Relaxed structures: Mo2Ir3Rh3

In Mo2Ir3Rh3, one Ir atom in 9 was replaced by Fe, Cu or Pt. All runs used one cell of 24 atoms, in which the atoms and the lattice relaxed.

Mo2Ir3Rh3 (P-6m2), relaxed in r2SCAN:
{"group": "P-6m2", "cell": {"a": 5.481, "c": 4.364}, "sites": [["Ir", "3k", 0.3351, 0.1675, 0.5], ["Mo", "1a", 0, 0, 0], ["Mo", "1d", "1/3", "2/3", 0.5], ["Rh", "3j", 0.0003, 0.5001, 0]]}

Mo2Ir3Rh3 (P-6m2), relaxed in PBEsol:
{"group": "P-6m2", "cell": {"a": 5.456, "c": 4.345}, "sites": [["Ir", "3k", 0.3351, 0.1676, 0.5], ["Mo", "1a", 0, 0, 0], ["Mo", "1d", "1/3", "2/3", 0.5], ["Rh", "3j", 0.0003, 0.5002, 0]]}

Mo2Ir3Rh3 (P-6m2), relaxed in r2SCAN+rVV10:
{"group": "P-6m2", "cell": {"a": 5.466, "c": 4.353}, "sites": [["Ir", "3k", 0.3351, 0.1676, 0.5], ["Mo", "1a", 0, 0, 0], ["Mo", "1d", "1/3", "2/3", 0.5], ["Rh", "3j", 0.0002, 0.5001, 0]]}

Fe substituting for Ir in Mo2Ir3Rh3 (P-6m2), 1 in 9, spin-polarized, relaxed in r2SCAN:
24
Lattice="5.4686 -0.0011 4.3582 -2.7353 4.7354 4.3582 -2.7335 -4.7346 4.3585" pbc="T T T"
Rh 2.751 -0.007 4.346
Rh -1.362 -2.372 4.369
Rh -2.737 -0.003 4.362
Mo 0.003 -0.002 4.358
Rh -1.366 2.371 4.355
Ir -1.357 -3.936 6.54
Mo -2.742 -1.573 6.538
Ir -0.003 -1.591 6.535
Mo 2.717 -1.602 6.537
Ir -1.373 0.801 6.546
Ir 1.371 0.799 6.54
Ir 4.088 0.787 6.529
Ir -2.742 3.149 6.535
Mo 0.011 3.183 6.538
Ir 2.716 3.158 6.542
Mo 2.723 -4.728 8.699
Rh -1.36 -2.369 8.706
Rh 1.38 -2.383 8.706
Rh -2.715 -0.003 8.727
Mo -0.013 0.006 8.734
Rh -1.354 2.356 8.728
Rh 1.366 2.367 8.717
Fe -1.361 0.785 10.896
Ir 1.356 0.803 10.891

Fe substituting for Ir in Mo2Ir3Rh3 (P-6m2), 1 in 9, spin-polarized, relaxed in PBEsol:
24
Lattice="5.4358 -0.001 4.3325 -2.7188 4.7071 4.3325 -2.7173 -4.7065 4.3328" pbc="T T T"
Rh -1.357 -2.355 4.34
Mo 0.003 -0.002 4.333
Rh 2.737 0.005 4.311
Rh -1.357 2.359 4.331
Ir -1.331 -3.916 6.498
Fe 1.359 -3.922 6.499
Mo -2.721 -1.567 6.499
Ir 0.008 -1.596 6.5
Mo 2.7 -1.599 6.497
Ir -1.366 0.792 6.502
Ir 1.365 0.788 6.499
Ir 4.067 0.786 6.496
Ir -2.718 3.131 6.499
Mo 0.016 3.168 6.501
Mo 2.698 -4.695 8.641
Rh 1.364 -2.374 8.644
Rh -1.356 -2.355 8.657
Rh -2.698 0.006 8.686
Mo -0.021 0.011 8.69
Rh 2.714 -0.006 8.666
Rh -1.354 2.334 8.687
Rh 1.358 2.353 8.665
Ir -0.015 -1.558 10.831
Ir 1.341 0.791 10.832

Fe substituting for Ir in Mo2Ir3Rh3 (P-6m2), 1 in 9, spin-polarized, relaxed in r2SCAN+rVV10:
24
Lattice="5.4523 -0.0011 4.3473 -2.7271 4.7213 4.3473 -2.7255 -4.7207 4.3477" pbc="T T T"
Mo 0.003 -0.002 4.347
Rh 2.743 -0.006 4.336
Rh -1.362 2.364 4.344
Rh -1.358 -2.365 4.358
Rh -2.728 -0.003 4.351
Ir -1.352 -3.925 6.523
Mo -2.734 -1.569 6.521
Ir -0.003 -1.588 6.519
Mo 2.709 -1.598 6.52
Ir -1.369 0.798 6.529
Ir 1.367 0.796 6.523
Ir 4.076 0.785 6.513
Ir -2.734 3.139 6.519
Ir 2.708 3.148 6.525
Mo 0.011 3.174 6.522
Mo 2.714 -4.713 8.677
Rh -1.357 -2.362 8.685
Rh 1.375 -2.376 8.684
Rh -2.707 -0.002 8.706
Mo -0.014 0.006 8.713
Rh -1.351 2.349 8.707
Rh 1.363 2.36 8.695
Fe -1.358 0.783 10.869
Ir 1.352 0.801 10.864

Cu substituting for Ir in Mo2Ir3Rh3 (P-6m2), 1 in 9, relaxed in r2SCAN:
24
Lattice="5.4611 0.0099 4.3613 -2.722 4.7344 4.3613 -2.7402 -4.7462 4.3627" pbc="T T T"
Mo -0.001 0.006 0.014
Rh -1.361 -2.384 4.377
Rh -2.73 -0.012 4.367
Mo 0.006 -0.005 4.362
Rh 2.756 -0.015 4.362
Rh -1.356 2.368 4.356
Ir -1.374 -3.946 6.546
Cu 1.34 -3.939 6.543
Mo -2.752 -1.576 6.543
Ir -0.011 -1.585 6.541
Mo 2.717 -1.581 6.544
Ir 4.085 0.796 6.534
Ir -2.739 3.147 6.533
Mo 0.005 3.171 6.541
Ir -1.37 0.798 6.551
Ir 1.366 0.807 6.552
Ir 2.707 3.167 6.55
Rh -1.357 -2.376 8.709
Rh 1.38 -2.386 8.723
Rh -2.707 -0.015 8.725
Mo -0.007 -0.003 8.71
Rh -1.332 2.354 8.723
Rh 1.373 2.37 8.723
Ir 1.349 0.815 10.896

Cu substituting for Ir in Mo2Ir3Rh3 (P-6m2), 1 in 9, relaxed in PBEsol:
24
Lattice="5.4367 0.0082 4.3419 -2.7113 4.7125 4.3419 -2.7265 -4.7224 4.3432" pbc="T T T"
Mo -0.002 0.006 0.012
Rh -2.717 -0.011 4.347
Mo 0.006 -0.004 4.342
Rh 2.74 -0.013 4.343
Rh -1.35 2.357 4.338
Rh -1.356 -2.371 4.356
Ir -1.364 -3.926 6.516
Cu 1.339 -3.922 6.514
Mo -2.738 -1.569 6.514
Ir -0.01 -1.58 6.512
Mo 2.705 -1.574 6.515
Ir -1.364 0.793 6.522
Ir 1.361 0.802 6.523
Ir 4.067 0.792 6.505
Ir -2.726 3.132 6.504
Ir 2.698 3.15 6.521
Mo 0.004 3.156 6.511
Rh -1.352 -2.364 8.672
Rh 1.371 -2.373 8.685
Rh -2.698 -0.013 8.685
Mo -0.007 -0.003 8.673
Rh -1.33 2.345 8.684
Rh 1.364 2.359 8.684
Ir 1.346 0.808 10.848

Cu substituting for Ir in Mo2Ir3Rh3 (P-6m2), 1 in 9, relaxed in r2SCAN+rVV10:
24
Lattice="5.445 0.0099 4.3509 -2.714 4.7205 4.3509 -2.732 -4.732 4.3521" pbc="T T T"
Mo -0.002 0.006 0.013
Rh -1.352 2.361 4.346
Rh -1.357 -2.376 4.366
Rh -2.722 -0.011 4.356
Mo 0.007 -0.005 4.351
Rh 2.747 -0.013 4.351
Ir -1.368 -3.933 6.529
Cu 1.337 -3.927 6.527
Mo -2.743 -1.572 6.527
Ir -0.01 -1.582 6.525
Mo 2.708 -1.577 6.528
Ir -1.367 0.795 6.535
Ir 1.362 0.805 6.536
Ir 4.072 0.795 6.519
Ir -2.731 3.137 6.517
Mo 0.005 3.162 6.525
Ir 2.7 3.158 6.534
Rh -1.353 -2.369 8.689
Rh 1.375 -2.379 8.701
Rh -2.699 -0.014 8.704
Mo -0.007 -0.003 8.69
Rh -1.33 2.347 8.703
Rh 1.369 2.362 8.702
Ir 1.345 0.812 10.87

Pt substituting for Ir in Mo2Ir3Rh3 (P-6m2), 1 in 9, relaxed in r2SCAN:
24
Lattice="5.4819 0.0058 4.3698 -2.7359 4.7504 4.3698 -2.7467 -4.7573 4.3706" pbc="T T T"
Mo 0.014 -0.005 0.022
Ir 1.364 0.799 2.188
Rh -1.372 -2.384 4.374
Rh -2.737 -0.006 4.371
Mo 0.002 -0.002 4.37
Rh 2.736 -0.005 4.386
Rh -1.364 2.373 4.369
Ir -4.098 0.797 6.547
Ir -2.745 3.156 6.549
Pt 1.366 -3.961 6.555
Mo -2.749 -1.585 6.555
Ir -0.01 -1.582 6.552
Mo 2.739 -1.565 6.557
Ir -1.377 0.794 6.557
Ir 1.376 0.804 6.561
Ir 4.106 0.801 6.553
Mo -0.011 3.16 6.552
Ir 2.742 3.156 6.563
Rh -1.368 -2.378 8.737
Rh -2.747 -0.013 8.725
Mo 0.011 -0.01 8.718
Rh -1.363 2.382 8.724
Rh 1.371 2.379 8.74
Rh 1.373 -2.367 8.756

Pt substituting for Ir in Mo2Ir3Rh3 (P-6m2), 1 in 9, relaxed in PBEsol:
24
Lattice="5.4568 0.0052 4.3506 -2.7239 4.7283 4.3506 -2.7334 -4.7345 4.3513" pbc="T T T"
Mo 0.012 -0.005 0.02
Ir 1.36 0.796 2.178
Rh -1.358 2.362 4.35
Rh -1.366 -2.372 4.355
Rh -2.725 -0.005 4.352
Mo 0.002 -0.001 4.351
Rh 2.724 -0.005 4.365
Pt 1.36 -3.942 6.527
Mo -2.736 -1.577 6.527
Ir -0.01 -1.576 6.524
Mo 2.727 -1.56 6.529
Ir -4.079 0.793 6.519
Ir -1.371 0.79 6.528
Ir 1.37 0.799 6.531
Ir 4.086 0.797 6.525
Ir -2.732 3.141 6.521
Mo -0.01 3.146 6.524
Ir 2.73 3.141 6.533
Rh -1.363 -2.366 8.698
Rh 1.366 -2.356 8.716
Rh -2.734 -0.012 8.688
Mo 0.01 -0.009 8.682
Rh -1.358 2.371 8.687
Rh 1.365 2.367 8.701

Pt substituting for Ir in Mo2Ir3Rh3 (P-6m2), 1 in 9, relaxed in r2SCAN+rVV10:
24
Lattice="5.4661 0.0058 4.3589 -2.7281 4.7367 4.3589 -2.7386 -4.7434 4.3597" pbc="T T T"
Mo 0.013 -0.005 0.021
Ir 1.362 0.797 2.182
Rh -1.368 -2.377 4.363
Rh -2.729 -0.006 4.36
Mo 0.002 -0.001 4.359
Rh 2.729 -0.005 4.374
Rh -1.36 2.366 4.358
Pt 1.362 -3.949 6.539
Mo -2.741 -1.58 6.539
Ir -0.01 -1.578 6.536
Mo 2.731 -1.561 6.541
Ir -4.087 0.795 6.531
Ir -1.373 0.792 6.54
Ir 1.372 0.802 6.544
Ir 4.093 0.799 6.537
Ir -2.737 3.147 6.533
Ir 2.734 3.147 6.546
Mo -0.011 3.151 6.536
Rh -1.364 -2.371 8.715
Rh 1.369 -2.36 8.733
Rh -2.739 -0.013 8.703
Mo 0.01 -0.009 8.697
Rh -1.36 2.375 8.703
Rh 1.368 2.371 8.718
